Relaxed structures: TiCu3Al2

Films of TiCu3Al2 with (10-10) faces were cut to different thicknesses. Each has the bulk's composition, and bare surfaces. Indices refer to the conventional cell of the ordered crystal (P63/mmc). The in-plane lattice was held at the bulk's, and all atoms relaxed.

TiCu3Al2 (P63/mmc), relaxed in r2SCAN+rVV10:
{"group": "P6_3/mmc", "cell": {"a": 4.094, "c": 11.057}, "sites": [["Al", "4f", "1/3", "2/3", 0.5936], ["Cu", "2a", 0, 0, 0], ["Cu", "4f", "1/3", "2/3", 0.1386], ["Ti", "2b", 0, 0, 0.25]]}

The (10-10) surface of TiCu3Al2 (P63/mmc), 3.5 Å film, relaxed in r2SCAN:
12
Lattice="4.1034 0 0 0 11.0978 0 0 0 15.3647" pbc="T T F"
Cu 0 1.544 6.39
Cu 0 4.005 6.39
Al 0 6.566 6.661
Al 0 10.08 6.661
Ti 2.052 2.774 7.586
Cu 2.052 0 7.682
Cu 2.052 5.549 7.682
Ti 2.052 8.323 7.779
Al 0 1.017 8.703
Al 0 4.532 8.703
Cu 0 7.092 8.974
Cu 0 9.554 8.974

The (10-10) surface of TiCu3Al2 (P63/mmc), 3.5 Å film, relaxed in PBEsol:
12
Lattice="4.0957 0 0 0 11.0288 0 0 0 15.3647" pbc="T T F"
Cu 0 1.529 6.406
Cu 0 3.985 6.406
Al 0 6.546 6.643
Al 0 9.997 6.643
Ti 2.048 2.757 7.568
Cu 2.048 0 7.682
Cu 2.048 5.514 7.682
Ti 2.048 8.272 7.797
Al 0 1.032 8.722
Al 0 4.483 8.722
Cu 0 7.044 8.959
Cu 0 9.5 8.959

The (10-10) surface of TiCu3Al2 (P63/mmc), 3.5 Å film, relaxed in r2SCAN+rVV10:
12
Lattice="4.0943 0 0 0 11.0575 0 0 0 15.3647" pbc="T T F"
Cu 0 1.535 6.393
Cu 0 3.994 6.393
Al 0 6.549 6.656
Al 0 10.037 6.656
Ti 2.047 2.764 7.578
Cu 2.047 0 7.682
Cu 2.047 5.529 7.682
Ti 2.047 8.293 7.787
Al 0 1.02 8.708
Al 0 4.508 8.708
Cu 0 7.063 8.972
Cu 0 9.523 8.972

The (10-10) surface of TiCu3Al2 (P63/mmc), 7.1 Å film, relaxed in r2SCAN:
24
Lattice="4.1034 0 0 0 11.0978 0 0 0 18.9119" pbc="T T F"
Cu 0 1.525 6.513
Cu 0 4.024 6.513
Al 0 6.569 6.606
Al 0 10.078 6.606
Cu 2.052 0.017 7.608
Ti 2.052 2.774 7.602
Cu 2.052 5.531 7.608
Ti 2.052 8.323 7.741
Al 0 0.97 8.848
Al 0 4.578 8.848
Cu 0 7.115 8.963
Cu 0 9.532 8.963
Cu 2.052 1.566 9.949
Cu 2.052 3.983 9.949
Al 2.052 6.519 10.064
Al 2.052 10.127 10.064
Ti 0 2.774 11.171
Cu 0 5.566 11.304
Ti 0 8.323 11.31
Cu 0 11.08 11.304
Al 2.052 1.02 12.306
Al 2.052 4.529 12.306
Cu 2.052 7.074 12.399
Cu 2.052 9.573 12.399

The (10-10) surface of TiCu3Al2 (P63/mmc), 7.1 Å film, relaxed in PBEsol:
24
Lattice="4.0957 0 0 0 11.0288 0 0 0 18.9119" pbc="T T F"
Cu 0 1.515 6.522
Cu 0 3.999 6.522
Al 0 6.538 6.579
Al 0 10.005 6.579
Cu 2.048 0.01 7.63
Ti 2.048 2.757 7.61
Cu 2.048 5.504 7.63
Ti 2.048 8.272 7.72
Al 0 1.006 8.855
Al 0 4.508 8.855
Cu 0 7.065 8.938
Cu 0 9.478 8.938
Cu 2.048 1.55 9.974
Cu 2.048 3.964 9.974
Al 2.048 6.52 10.057
Al 2.048 10.023 10.057
Ti 0 2.757 11.192
Cu 0 5.525 11.282
Ti 0 8.272 11.302
Cu 0 11.018 11.282
Al 2.048 1.024 12.332
Al 2.048 4.491 12.332
Cu 2.048 7.03 12.389
Cu 2.048 9.513 12.389

The (10-10) surface of TiCu3Al2 (P63/mmc), 7.1 Å film, relaxed in r2SCAN+rVV10:
24
Lattice="4.0943 0 0 0 11.0575 0 0 0 18.9119" pbc="T T F"
Cu 0 1.519 6.515
Cu 0 4.01 6.515
Al 0 6.549 6.596
Al 0 10.037 6.596
Cu 2.047 0.013 7.622
Ti 2.047 2.764 7.606
Cu 2.047 5.516 7.622
Ti 2.047 8.293 7.733
Al 0 0.979 8.848
Al 0 4.55 8.848
Cu 0 7.086 8.955
Cu 0 9.501 8.955
Cu 2.047 1.557 9.957
Cu 2.047 3.972 9.957
Al 2.047 6.508 10.064
Al 2.047 10.078 10.064
Ti 0 2.764 11.178
Cu 0 5.542 11.29
Ti 0 8.293 11.306
Cu 0 11.045 11.29
Al 2.047 1.02 12.316
Al 2.047 4.509 12.316
Cu 2.047 7.048 12.397
Cu 2.047 9.538 12.397

The (10-10) surface of TiCu3Al2 (P63/mmc), 10.6 Å film, relaxed in r2SCAN:
36
Lattice="4.1034 0 0 0 11.0978 0 0 0 22.459" pbc="T T F"
Cu 0 1.536 6.516
Cu 0 4.013 6.516
Al 0 6.546 6.581
Al 0 10.101 6.581
Cu 2.052 0.003 7.645
Ti 2.052 2.774 7.638
Cu 2.052 5.546 7.645
Ti 2.052 8.323 7.633
Al 0 0.997 8.842
Al 0 4.552 8.842
Cu 0 7.109 8.922
Cu 0 9.537 8.922
Cu 2.052 1.539 10
Cu 2.052 4.01 10
Al 2.052 6.598 10.069
Al 2.052 10.048 10.069
Cu 0 0 11.229
Ti 0 2.774 11.155
Cu 0 5.549 11.229
Ti 0 8.323 11.304
Al 2.052 1.049 12.39
Al 2.052 4.499 12.39
Cu 2.052 7.088 12.459
Cu 2.052 9.558 12.459
Cu 0 1.56 13.537
Cu 0 3.988 13.537
Al 0 6.546 13.617
Al 0 10.101 13.617
Ti 2.052 2.774 14.826
Cu 2.052 5.552 14.814
Ti 2.052 8.323 14.821
Cu 2.052 11.095 14.814
Al 0 0.997 15.878
Al 0 4.552 15.878
Cu 0 7.085 15.943
Cu 0 9.562 15.943

The (10-10) surface of TiCu3Al2 (P63/mmc), 10.6 Å film, relaxed in PBEsol:
36
Lattice="4.0957 0 0 0 11.0288 0 0 0 22.459" pbc="T T F"
Cu 0 1.523 6.522
Cu 0 3.991 6.522
Al 0 6.524 6.565
Al 0 10.019 6.565
Ti 2.048 2.757 7.635
Ti 2.048 8.272 7.648
Cu 2.048 5.519 7.665
Cu 2.048 11.024 7.665
Al 0 1.023 8.847
Al 0 4.492 8.847
Cu 0 7.057 8.912
Cu 0 9.486 8.912
Cu 2.048 1.531 10.004
Cu 2.048 3.984 10.004
Al 2.048 6.582 10.072
Al 2.048 9.962 10.072
Cu 0 0 11.229
Ti 0 2.757 11.17
Cu 0 5.514 11.229
Ti 0 8.272 11.289
Al 2.048 1.067 12.387
Al 2.048 4.447 12.387
Cu 2.048 7.045 12.455
Cu 2.048 9.498 12.455
Cu 0 1.543 13.547
Cu 0 3.972 13.547
Al 0 6.537 13.612
Al 0 10.006 13.612
Cu 2.048 0.004 14.794
Ti 2.048 2.757 14.811
Cu 2.048 5.51 14.794
Ti 2.048 8.272 14.824
Al 0 1.01 15.894
Al 0 4.505 15.894
Cu 0 7.038 15.937
Cu 0 9.506 15.937

The (10-10) surface of TiCu3Al2 (P63/mmc), 10.6 Å film, relaxed in r2SCAN+rVV10:
36
Lattice="4.0943 0 0 0 11.0575 0 0 0 22.459" pbc="T T F"
Cu 0 1.53 6.522
Cu 0 3.999 6.522
Al 0 6.526 6.577
Al 0 10.06 6.577
Ti 2.047 2.764 7.642
Ti 2.047 8.293 7.641
Cu 2.047 0.001 7.657
Cu 2.047 5.528 7.657
Al 0 0.999 8.847
Al 0 4.529 8.847
Cu 0 7.08 8.92
Cu 0 9.506 8.92
Cu 2.047 1.533 10.005
Cu 2.047 3.996 10.005
Al 2.047 6.578 10.07
Al 2.047 10.008 10.07
Cu 0 0 11.229
Ti 0 2.764 11.161
Cu 0 5.529 11.229
Ti 0 8.293 11.298
Al 2.047 1.049 12.389
Al 2.047 4.48 12.389
Cu 2.047 7.062 12.454
Cu 2.047 9.524 12.454
Cu 0 1.552 13.539
Cu 0 3.977 13.539
Al 0 6.528 13.612
Al 0 10.058 13.612
Cu 2.047 -0.001 14.802
Ti 2.047 2.764 14.818
Cu 2.047 5.53 14.802
Ti 2.047 8.293 14.817
Al 0 0.998 15.882
Al 0 4.531 15.882
Cu 0 7.058 15.937
Cu 0 9.528 15.937
